Relaxed structures: LaZnIn

In LaZnIn, one Zn atom in 9 (next to 3 In and 6 La) was replaced by Al, Ga or Cd. All runs used one cell of 27 atoms, in which the atoms and the lattice relaxed.

LaZnIn (P31m), relaxed in r2SCAN:
{"group": "P31m", "cell": {"a": 7.559, "c": 4.561}, "sites": [["In", "3c", 0, 0.247, 0.4999], ["La", "3c", 0, 0.5842, 0.9999], ["Zn", "1a", 0, 0, 0], ["Zn", "2b", "1/3", "2/3", 0.5003]]}

LaZnIn (P31m), relaxed in PBEsol:
{"group": "P31m", "cell": {"a": 7.477, "c": 4.475}, "sites": [["In", "3c", 0, 0.7528, 0.5001], ["La", "3c", 0, 0.4162, 0], ["Zn", "1a", 0, 0, 0.0001], ["Zn", "2b", "1/3", "2/3", 0.4997]]}

LaZnIn (P31m), relaxed in r2SCAN+D3(BJ)-ATM:
{"group": "P31m", "cell": {"a": 7.521, "c": 4.54}, "sites": [["In", "3c", 0, 0.2469, 0.4999], ["La", "3c", 0, 0.5837, 0.9999], ["Zn", "1a", 0, 0, 0], ["Zn", "2b", "1/3", "2/3", 0.5003]]}

LaZnIn (P31m), relaxed in HSE06:
{"group": "P31m", "cell": {"a": 7.604, "c": 4.56}, "sites": [["In", "3c", 0, 0.7531, 0.5002], ["La", "3c", 0, 0.4152, 0.0002], ["Zn", "1a", 0, 0, 0.0002], ["Zn", "2b", "1/3", "2/3", 0.4993]]}

LaZnIn (P31m), relaxed in HSEsol:
{"group": "P31m", "cell": {"a": 7.499, "c": 4.511}, "sites": [["In", "3c", 0, 0.2466, 0.4998], ["La", "3c", 0, 0.5836, 0.9999], ["Zn", "1a", 0, 0, 0.9998], ["Zn", "2b", "1/3", "2/3", 0.5006]]}

Al substituting for Zn (next to 3 In and 6 La) in LaZnIn (P31m), 1 in 9, relaxed in r2SCAN:
{"group": "R3", "cell": {"a": 13.15, "c": 13.657}, "sites": [["Al", "3a", 0, 0, 0.8336], ["In", "9b", 0.0809, 0.5838, 0.1664], ["In", "9b", 0.082, 0.5835, 0.8333], ["In", "9b", 0.0825, 0.5835, 0.5001], ["La", "9b", 0.1949, 0.471, 0.0003], ["La", "9b", 0.1952, 0.4699, 0.6684], ["La", "9b", 0.1957, 0.4706, 0.3313], ["Zn", "3a", 0, 0, 0.1674], ["Zn", "3a", 0, 0, 0.4992], ["Zn", "9b", 0.0005, 0.6669, 0], ["Zn", "9b", 0.0021, 0.3346, 0.5001]]}

Al substituting for Zn (next to 3 In and 6 La) in LaZnIn (P31m), 1 in 9, relaxed in PBEsol:
{"group": "R3", "cell": {"a": 13.002, "c": 13.417}, "sites": [["Al", "3a", 0, 0, 0.167], ["In", "9b", 0.0812, 0.5838, 0.4999], ["In", "9b", 0.0819, 0.5832, 0.8334], ["In", "9b", 0.0821, 0.5837, 0.1665], ["La", "9b", 0.1947, 0.0566, 0.6669], ["La", "9b", 0.1952, 0.4703, 0.0018], ["La", "9b", 0.1957, 0.4708, 0.6647], ["Zn", "3a", 0, 0, 0.5004], ["Zn", "3a", 0, 0, 0.8329], ["Zn", "9b", 0.0008, 0.6671, 0.3333], ["Zn", "9b", 0.0018, 0.3343, 0.8334]]}

Al substituting for Zn (next to 3 In and 6 La) in LaZnIn (P31m), 1 in 9, relaxed in r2SCAN+D3(BJ)-ATM:
{"group": "R3", "cell": {"a": 13.08, "c": 13.601}, "sites": [["Al", "3a", 0, 0, 0.8337], ["In", "9b", 0.0809, 0.5839, 0.1664], ["In", "9b", 0.082, 0.5837, 0.8333], ["In", "9b", 0.0824, 0.5836, 0.5001], ["La", "9b", 0.1948, 0.4713, 0.0003], ["La", "9b", 0.1949, 0.4701, 0.6684], ["La", "9b", 0.1955, 0.4708, 0.3314], ["Zn", "3a", 0, 0, 0.1674], ["Zn", "3a", 0, 0, 0.4992], ["Zn", "9b", 0.0005, 0.667, 0], ["Zn", "9b", 0.0021, 0.3345, 0.5001]]}

Al substituting for Zn (next to 3 In and 6 La) in LaZnIn (P31m), 1 in 9, relaxed in HSE06:
{"group": "R3", "cell": {"a": 13.201, "c": 13.682}, "sites": [["Al", "3a", 0, 0, 0.1669], ["In", "9b", 0.0809, 0.5836, 0.4997], ["In", "9b", 0.082, 0.5833, 0.1667], ["In", "9b", 0.0826, 0.5837, 0.8333], ["La", "9b", 0.1948, 0.4705, 0.3337], ["La", "9b", 0.1952, 0.058, 0.9984], ["La", "9b", 0.1957, 0.4707, 0.0012], ["Zn", "3a", 0, 0, 0.5018], ["Zn", "3a", 0, 0, 0.832], ["Zn", "9b", 0.0001, 0.6667, 0.3333], ["Zn", "9b", 0.0022, 0.3347, 0.8335]]}

Ga substituting for Zn (next to 3 In and 6 La) in LaZnIn (P31m), 1 in 9, relaxed in r2SCAN:
{"group": "R3", "cell": {"a": 13.149, "c": 13.626}, "sites": [["Ga", "3a", 0, 0, 0.1666], ["In", "9b", 0.0798, 0.5827, 0.8332], ["In", "9b", 0.0812, 0.5837, 0.5001], ["In", "9b", 0.0824, 0.5829, 0.1665], ["La", "9b", 0.1948, 0.0581, 0.9997], ["La", "9b", 0.1951, 0.057, 0.6672], ["La", "9b", 0.1951, 0.0586, 0.333], ["Zn", "3a", 0, 0, 0.5002], ["Zn", "3a", 0, 0, 0.8334], ["Zn", "9b", 0.0007, 0.3338, 0.8335], ["Zn", "9b", 0.0007, 0.6668, 0.3333]]}

Ga substituting for Zn (next to 3 In and 6 La) in LaZnIn (P31m), 1 in 9, relaxed in PBEsol:
{"group": "R3", "cell": {"a": 12.997, "c": 13.388}, "sites": [["Ga", "3a", 0, 0, 0.1667], ["In", "9b", 0.08, 0.5826, 0.8332], ["In", "9b", 0.0813, 0.5837, 0.5002], ["In", "9b", 0.0824, 0.5831, 0.1664], ["La", "9b", 0.1947, 0.0564, 0.6671], ["La", "9b", 0.1948, 0.0578, 0.9996], ["La", "9b", 0.195, 0.0582, 0.3333], ["Zn", "3a", 0, 0, 0.5002], ["Zn", "3a", 0, 0, 0.8333], ["Zn", "9b", 0.0007, 0.3337, 0.8335], ["Zn", "9b", 0.0009, 0.6669, 0.3333]]}

Ga substituting for Zn (next to 3 In and 6 La) in LaZnIn (P31m), 1 in 9, relaxed in r2SCAN+D3(BJ)-ATM:
{"group": "R3", "cell": {"a": 13.078, "c": 13.564}, "sites": [["Ga", "3a", 0, 0, 0.1667], ["In", "9b", 0.0798, 0.5828, 0.8333], ["In", "9b", 0.0812, 0.5838, 0.5001], ["In", "9b", 0.0824, 0.583, 0.1665], ["La", "9b", 0.1947, 0.0577, 0.9997], ["La", "9b", 0.1948, 0.0566, 0.6672], ["La", "9b", 0.1949, 0.0581, 0.3331], ["Zn", "3a", 0, 0, 0.5002], ["Zn", "3a", 0, 0, 0.8333], ["Zn", "9b", 0.0007, 0.3337, 0.8335], ["Zn", "9b", 0.0007, 0.6668, 0.3333]]}

Ga substituting for Zn (next to 3 In and 6 La) in LaZnIn (P31m), 1 in 9, relaxed in HSE06:
{"group": "R3", "cell": {"a": 13.201, "c": 13.649}, "sites": [["Ga", "3a", 0, 0, 0.1667], ["In", "9b", 0.0805, 0.5831, 0.8332], ["In", "9b", 0.0809, 0.5835, 0.4999], ["In", "9b", 0.0823, 0.5828, 0.1666], ["La", "9b", 0.1942, 0.0577, 0.9998], ["La", "9b", 0.1948, 0.0584, 0.3329], ["La", "9b", 0.1949, 0.4707, 0.3338], ["Zn", "3a", 0, 0, 0.5014], ["Zn", "3a", 0, 0, 0.8325], ["Zn", "9b", 0.0002, 0.667, 0.6666], ["Zn", "9b", 0.001, 0.334, 0.8336]]}

Cd substituting for Zn (next to 3 In and 6 La) in LaZnIn (P31m), 1 in 9, relaxed in r2SCAN:
{"group": "R3", "cell": {"a": 13.167, "c": 13.7}, "sites": [["Cd", "3a", 0, 0, 0.1664], ["In", "9b", 0.0772, 0.5819, 0.8336], ["In", "9b", 0.0817, 0.8315, 0.8336], ["In", "9b", 0.082, 0.8316, 0.4996], ["La", "9b", 0.1928, 0.4687, 0.0022], ["La", "9b", 0.193, 0.4682, 0.6643], ["La", "9b", 0.1939, 0.0561, 0.6667], ["Zn", "3a", 0, 0, 0.4988], ["Zn", "3a", 0, 0, 0.8349], ["Zn", "9b", 0, 0.334, 0.5], ["Zn", "9b", 0.001, 0.6671, 0.3334]]}

Cd substituting for Zn (next to 3 In and 6 La) in LaZnIn (P31m), 1 in 9, relaxed in PBEsol:
{"group": "R3", "cell": {"a": 13.027, "c": 13.44}, "sites": [["Cd", "3a", 0, 0, 0.8334], ["In", "9b", 0.0775, 0.5819, 0.5002], ["In", "9b", 0.0815, 0.8315, 0.5005], ["In", "9b", 0.0822, 0.8317, 0.166], ["La", "9b", 0.1925, 0.4684, 0.6688], ["La", "9b", 0.1929, 0.4681, 0.3311], ["La", "9b", 0.1932, 0.0555, 0.3333], ["Zn", "3a", 0, 0, 0.1644], ["Zn", "3a", 0, 0, 0.5024], ["Zn", "9b", 0.0001, 0.3341, 0.1667], ["Zn", "9b", 0.0013, 0.6671, 0]]}

Cd substituting for Zn (next to 3 In and 6 La) in LaZnIn (P31m), 1 in 9, relaxed in r2SCAN+D3(BJ)-ATM:
{"group": "R3", "cell": {"a": 13.101, "c": 13.634}, "sites": [["Cd", "3a", 0, 0, 0.1666], ["In", "9b", 0.0772, 0.582, 0.8335], ["In", "9b", 0.0816, 0.8314, 0.8336], ["In", "9b", 0.082, 0.8316, 0.4995], ["La", "9b", 0.1925, 0.4686, 0.0021], ["La", "9b", 0.1928, 0.4683, 0.6644], ["La", "9b", 0.1936, 0.0556, 0.6667], ["Zn", "3a", 0, 0, 0.4983], ["Zn", "3a", 0, 0, 0.8351], ["Zn", "9b", 0.0001, 0.334, 0.5], ["Zn", "9b", 0.0011, 0.6671, 0.3334]]}

Cd substituting for Zn (next to 3 In and 6 La) in LaZnIn (P31m), 1 in 9, relaxed in HSE06:
{"group": "R3", "cell": {"a": 13.238, "c": 13.702}, "sites": [["Cd", "3a", 0, 0, 0.8331], ["In", "9b", 0.0777, 0.5823, 0.5001], ["In", "9b", 0.0818, 0.8314, 0.5001], ["In", "9b", 0.082, 0.8314, 0.1664], ["La", "9b", 0.1934, 0.469, 0.6688], ["La", "9b", 0.1935, 0.4684, 0.331], ["La", "9b", 0.1945, 0.0567, 0.3333], ["Zn", "3a", 0, 0, 0.1661], ["Zn", "3a", 0, 0, 0.5013], ["Zn", "9b", 0.0007, 0.667, 0], ["Zn", "9b", 0.0009, 0.3335, 0.5001]]}

Cd substituting for Zn (next to 3 In and 6 La) in LaZnIn (P31m), 1 in 9, relaxed in HSEsol:
{"group": "R3", "cell": {"a": 13.058, "c": 13.548}, "sites": [["Cd", "3a", 0, 0, 0.1669], ["In", "9b", 0.0777, 0.5822, 0.8335], ["In", "9b", 0.0816, 0.8313, 0.8336], ["In", "9b", 0.0819, 0.8313, 0.4996], ["La", "9b", 0.1925, 0.4688, 0.0019], ["La", "9b", 0.1932, 0.4688, 0.6646], ["La", "9b", 0.1937, 0.0556, 0.6666], ["Zn", "3a", 0, 0, 0.4984], ["Zn", "3a", 0, 0, 0.835], ["Zn", "9b", 0.0001, 0.3341, 0.5001], ["Zn", "9b", 0.001, 0.6671, 0.3333]]}
